Relaxed structures: Ta5WMo6

One point defect at a time was put into Ta5WMo6: Ta vacancy (site 1 of 3); W-on-Ta antisite (site 3 of 3); N interstitial. The perfect cell has 24 atoms. Its lattice was held, and the atoms relaxed.

A neutral Ta vacancy (site 1 of 3) in Ta5WMo6 (Immm), 24-atom cell, relaxed in r2SCAN:
{"group": "C2/m", "cell": {"a": 7.85, "b": 13.609, "c": 7.85, "beta": 109.49}, "sites": [["Mo", "4i", 0.1189, 0, 0.3696], ["Mo", "4i", 0.1308, 0.5, 0.8816], ["Mo", "8j", 0.1248, 0.1623, 0.8773], ["Mo", "8j", 0.1255, 0.3353, 0.3729], ["Ta", "2d", 0, 0.5, 0.5], ["Ta", "4g", 0, 0.3332, 0], ["Ta", "4h", 0, 0.1657, 0.5], ["Ta", "8j", 0.25, 0.1664, 0.2506], ["W", "4i", 0.25, 0.5, 0.2501]]}

A neutral Ta vacancy (site 1 of 3) in Ta5WMo6 (Immm), 24-atom cell, relaxed in PBEsol:
{"group": "C2/m", "cell": {"a": 7.801, "b": 13.527, "c": 7.801, "beta": 109.48}, "sites": [["Mo", "4i", 0.1195, 0, 0.3701], ["Mo", "4i", 0.1303, 0.5, 0.8807], ["Mo", "8j", 0.1248, 0.1625, 0.8771], ["Mo", "8j", 0.1254, 0.335, 0.3731], ["Ta", "2d", 0, 0.5, 0.5], ["Ta", "4g", 0, 0.3333, 0], ["Ta", "4h", 0, 0.1656, 0.5], ["Ta", "8j", 0.2497, 0.1665, 0.25], ["W", "4i", 0.2497, 0.5, 0.2504]]}

A neutral W-on-Ta antisite (site 3 of 3) in Ta5WMo6 (Immm), 24-atom cell, relaxed in r2SCAN:
24
Lattice="4.5312 -6.4098 0 4.5312 6.4098 0 2.2656 -3.2049 6.8045" pbc="T T T"
Mo 2.268 -1.609 0.015
Mo 6.795 -1.626 0.002
Ta 0 -0.001 0.001
Ta 4.531 0.001 0.001
Mo 2.263 1.609 0.015
Mo 6.799 1.626 0.002
W 4.531 3.205 0.001
Mo 4.55 -4.808 2.25
Ta 2.267 -3.204 2.266
Ta 6.796 -3.206 2.266
Mo 4.513 -1.602 2.25
Mo 9.08 -1.602 2.25
W 2.266 0 2.268
Ta 6.797 0 2.268
Mo 4.513 1.602 2.25
Ta 4.531 -6.41 4.537
Mo 6.795 -4.83 4.538
Ta 4.531 -3.205 4.538
Ta 9.062 -3.205 4.536
Mo 2.268 -1.58 4.538
Ta 4.531 0 4.537
Mo 6.795 -1.596 4.553
Mo 6.799 1.596 4.553
W 6.797 -6.41 6.803

A neutral W-on-Ta antisite (site 3 of 3) in Ta5WMo6 (Immm), 24-atom cell, relaxed in PBEsol:
24
Lattice="4.5035 -6.3702 0 4.5035 6.3702 0 2.2518 -3.1851 6.7636" pbc="T T T"
Mo 2.254 -1.598 0.014
Mo 6.753 -1.613 0.002
Ta 0.001 0 0.001
Ta 4.503 0 0.001
Mo 2.25 1.599 0.014
Mo 6.757 1.613 0.002
W 4.504 3.185 0.001
Mo 4.52 -4.778 2.238
Mo 4.487 -1.592 2.238
Mo 9.023 -1.593 2.238
Mo 4.487 1.593 2.238
Ta 2.253 -3.183 2.252
Ta 6.755 -3.187 2.252
W 2.252 0 2.254
Ta 6.755 0 2.255
Ta 4.504 -6.371 4.51
Mo 6.753 -4.798 4.511
Ta 4.504 -3.185 4.51
Ta 9.007 -3.185 4.508
Mo 2.254 -1.573 4.511
Mo 6.754 -1.587 4.524
Ta 4.503 0 4.51
Mo 6.757 1.587 4.524
W 6.755 -6.37 6.762

A neutral N interstitial in Ta5WMo6 (Immm), 24-atom cell, relaxed in r2SCAN:
{"group": "C2/m", "cell": {"a": 7.85, "b": 13.609, "c": 7.85, "beta": 109.49}, "sites": [["Mo", "4i", 0.1239, 0.5, 0.3764], ["Mo", "4i", 0.1487, 0, 0.8508], ["Mo", "8j", 0.122, 0.1653, 0.3758], ["Mo", "8j", 0.1251, 0.335, 0.8773], ["N", "2a", 0, 0, 0], ["Ta", "4g", 0, 0.1645, 0], ["Ta", "4h", 0, 0.3347, 0.5], ["Ta", "4i", 0.2465, 0, 0.2464], ["Ta", "8j", 0.2456, 0.3294, 0.252], ["W", "2b", 0, 0.5, 0], ["W", "2c", 0, 0, 0.5]]}

A neutral N interstitial in Ta5WMo6 (Immm), 24-atom cell, relaxed in PBEsol:
{"group": "C2/m", "cell": {"a": 7.801, "b": 13.527, "c": 7.801, "beta": 109.48}, "sites": [["Mo", "4i", 0.1237, 0, 0.8767], ["Mo", "4i", 0.1491, 0.5, 0.3504], ["Mo", "8j", 0.1221, 0.3345, 0.876], ["Mo", "8j", 0.125, 0.1651, 0.3771], ["N", "2d", 0, 0.5, 0.5], ["Ta", "4g", 0, 0.1653, 0], ["Ta", "4h", 0, 0.3358, 0.5], ["Ta", "4i", 0.246, 0.5, 0.746], ["Ta", "8j", 0.2456, 0.1707, 0.7519], ["W", "2b", 0, 0.5, 0], ["W", "2c", 0, 0, 0.5]]}
